Monoclinic K2LiAgThO4 from first principles

K2LiAgThO4 was modelled from Rb2Li2ThO4 (C2/m) by replacing 50% of the Li by Ag in an ordered pattern, then replacing Rb by K.

How was it computed?
HSE06: hybrid DFT (our DFT code), gave the structure
r2SCAN: meta-GGA DFT (our DFT code), relaxed for itself
MACE-MPA-0: machine-learned potential, relaxed for itself

Computing times, on virtual CPUs of a shared AMD EPYC server
Method | k-points | One run
HSE06 (our DFT code) | 4×4×2 | 67 s on 1 CPU
r2SCAN (our DFT code) | 7×7×4 | 1.8 min on 1 CPU
r2SCAN+D4 (our DFT code) | 7×7×4 | 2 min on 2 CPUs
mTASK (VASP) | 7×7×4 | not given
MACE-MPA-0 | n/a | under 1 s on 1 CPU
One run is the wall time to compute the 9-atom cell from scratch, at fixed geometry with those k-points, plus any analysis of its bands, orbitals and charges, which differs between methods. Semilocal runs correct the energies, forces and stresses of HSE06 (our DFT code) for a coarse k-mesh, and a single run's time leaves them out.

Spin-orbit coupling is left out of the properties listed below, though the crystal holds Th. The HSE06 k-mesh is coarse, which can put its gap about 0.05 eV off.

What does the calculation predict?
Property | Method and value
Band gap (eV) | HSE06 gives 3.75, r2SCAN gives 2.96
Formation energy (eV/atom) | HSE06 gives −2.022, r2SCAN gives −2.170, MACE-MPA-0 gives −2.110
Volume per atom (Å³) | HSE06 gives 16.95, r2SCAN gives 16.68, MACE-MPA-0 gives 17.53
Harmonic-mean electron mass (m_e) | r2SCAN gives 0.803

In HSE06 the gap is indirect. mTASK in the program VASP disagrees on the harmonic-mean electron mass, giving 1.562 m_e.

What is known of its stability?
At 0 K, HSE06 finds no imaginary vibration at the zone centre, though MACE-MPA-0 finds almost no stiffness against one strain.

Where are the atoms?
data_K2LiAgThO4
_symmetry_space_group_name_H-M 'Cm'
_symmetry_Int_Tables_number 8
_cell_length_a 13.121
_cell_length_b 3.667
_cell_length_c 7.785
_cell_angle_alpha 90
_cell_angle_beta 125.47
_cell_angle_gamma 90
loop_
_atom_site_label
_atom_site_fract_x
_atom_site_fract_y
_atom_site_fract_z
Ag1 0.3751 0 0.1598
Li1 0.6828 0 0.9424
O1 0.2019 0 0.1009
O2 0.7912 0 0.8285
O3 0.5476 0 0.2094
O4 0.4915 0 0.7758
K1 0.1239 0 0.5912
K2 0.7918 0 0.4254
Th1 0.9942 0 0.9665